Monoclinic InAlBSb3 from first principles

InAlBSb3 was built from InAlBAs3 (Cm; itself made from AlAs by substitution) by replacing As by Sb, then rearranging the Al and In atoms into a pattern of space group Cc.

We optimised the atoms and lattice with plane-wave PBEsol in VASP, keeping the symmetry. For comparison we relaxed it with the machine-learned potential PET-OMat-S.

Computing times, on virtual CPUs of a shared Intel Xeon server
Method | k-points | One run
PBEsol (VASP) | 5×5×5 | 4.1 min on 2 CPUs
r2SCAN (VASP) | 5×5×5 | 19 min on 2 CPUs
PET-OMat-S | n/a | 1.6 s on 1 CPU
One run is the wall time to compute the 12-atom cell from scratch, at fixed geometry with those k-points, plus any analysis of its bands, orbitals and charges, which differs between methods.

The hardness isn't simulated, but is estimated as 0.151 times the shear modulus, by Teter's empirical rule. In tests on known covalent crystals, that was typically within 20% of the measured hardness, and at times 50% off. It leaves out the hardening of real samples by alloying, dopants and other defects.

data_InAlBSb3
_symmetry_space_group_name_H-M 'Cc'
_symmetry_Int_Tables_number 9
_cell_length_a 7.35
_cell_length_b 12.636
_cell_length_c 7.355
_cell_angle_alpha 90
_cell_angle_beta 111.3
_cell_angle_gamma 90
loop_
_atom_site_label
_atom_site_fract_x
_atom_site_fract_y
_atom_site_fract_z
B1 0.247 0.7454 0.0039
Al1 0.2471 0.5903 0.4995
In1 0.2485 0.0852 0.0079
Sb1 0.0971 0.2551 0.1534
Sb2 0.1283 0.1098 0.6073
Sb3 0.1519 0.5949 0.1163

Property | PBEsol | PET-OMat-S
Formation energy (eV/atom) | 0.183 | 0.159
Volume per atom (Å³) | 26.52 | 27.61
Bulk modulus (GPa) | n/a | 53
Vickers hardness estimate (GPa) | n/a | 4.4
Shear modulus (GPa) | n/a | 29
Debye temperature from elasticity (K) | n/a | 261

It has no band gap in PBEsol.

At 0 K, local-orbital LDA in the program CP2K finds no imaginary vibration at the zone centre. In PBEsol it is unstable against its elements.